Relaxed structures: NaLaPd10

In NaLaPd10, every Pd atom was replaced by Cu, Ag or Pt. Each began in the structure of NaLaPd10, and the atoms and the lattice relaxed within its symmetry.

NaLaCu10 (P6/mmm), held on the lattice of NaLaPd10, relaxed in PBEsol (VASP):
{"group": "P6/mmm", "cell": {"a": 5.278, "c": 8.746}, "sites": [["Cu", "2c", "1/3", "2/3", 0], ["Cu", "2d", "1/3", "2/3", 0.5], ["Cu", "6i", 0, 0.5, 0.2491], ["La", "1a", 0, 0, 0], ["Na", "1b", 0, 0, 0.5]]}
